Ba3LuV4O12 (R-3m)

The starting structure is that of Sr3PrMn4O12 (Im-3m), with Mn replaced by V, Sr replaced by Ba, and Pr replaced by Lu.

VASP relaxed the atoms and the lattice in PBE+U, with PBE PAW potentials (O, V_pv, Ba_sv_GW, Lu_3), a 520 eV cutoff, Gaussian smearing of 0.05 eV, U = 3.25 eV on V d and 4×4×4 k-points along the computed cell's own vectors. r2SCAN was run once at that geometry, with no U, from the same starting spins. The spins are collinear and spin–orbit coupling is left out, so no moment has an orbital part. An atom's moment is the part within a sphere round it, so the atoms' moments needn't add up to the cell's. In a test, such moments on V to Ni lay typically 0.2 to 0.4 μB from measured ordered moments. In a test, a search of spin orders like the one below ended with antiparallel spins for three in four known antiferromagnets, and with parallel ones for seven in eight ferromagnets.

Computing times, on virtual CPUs of a shared Intel Xeon server
Method | k-points | Work | Runs | Total CPU time
PBE+U (VASP) | 4×4×4 | 1 cell of 20 atoms, relaxed | 8 | 2.7 h
r2SCAN (VASP) | 4×4×4 | 1 cell of 20 atoms, fixed geometry | 1 | 33 min
A total includes any relaxation, mostly from another method's geometry, and further runs for band edges, spin states, other properties or references, whose cells and meshes can differ.

A machine-learned potential finds that the relaxed structure, once disturbed, distorts and gains about 46 meV per atom or more. With the Lu_3 pseudopotential, Lu's bonds to O and F come out up to about 1% shorter than in all-electron runs with the same functional, and volumes up to 4% smaller. The PBE+U formation energy is against the pure elements, each relaxed by the same method but with no U on V. It includes the fitted corrections of Wang et al. (2021) that the Materials Project uses: −0.687 eV for each O and −1.700 eV for each V. In a test on known compounds, such values lay typically 0.05 eV per atom from measured enthalpies, and over 0.18 in one case of ten. It doesn't show whether the crystal is stable against other compounds.

The crystal is trigonal, R-3m (No. 166, hexagonal axes), with a = 11.131 Å, c = 6.944 Å. These and the sites are of the conventional cell, and the computed one has 20 atoms.

Element | Site | Position | Spin moment in PBE+U (μB) | Spin moment in r2SCAN (μB)
O | 18f | 0, 0.2404, 0 | −0.01 | −0.02
O | 18h | 0.1665, 0.0832, 0.3188 | −0.01 | 0.00
V | 9d | 0, 1/2, 1/2 | 0.96 | 0.90
V | 3b | 0, 0, 1/2 | −1.79 | −1.60
Ba | 9e | 0, 1/2, 0 | 0.00 | 0.00
Lu | 3a | 0, 0, 0 | 0.00 | 0.00

Net spin moment of the 20-atom cell: PBE+U gives 1.00 μB, r2SCAN gives 0.99 μB
Formation energy: PBE+U gives −2.906 eV/atom
Volume: PBE+U gives 12.42 Å³ per atom

In PBE+U the state given has antiparallel spins that don't cancel, and a gap at the computed k-points. Its spins started with sizes of 3 μB on V. The crystal was first relaxed from a start with parallel spins, and two other patterns of signs were then tried at that geometry. The lower lay 218 meV per atom of V below the first state, so it was relaxed in its turn and is the one given. The first had parallel spins, with a net moment of 5.00 μB for this cell. An order that wasn't tried may lie lower. The relaxation kept the symmetry of the atoms and their starting spins. Any distortions of under 0.02 Å were then averaged out. The crystal started in the space group Im-3m and ended in R-3m. That change may belong to this one state at 0 K, and need not be seen in a sample.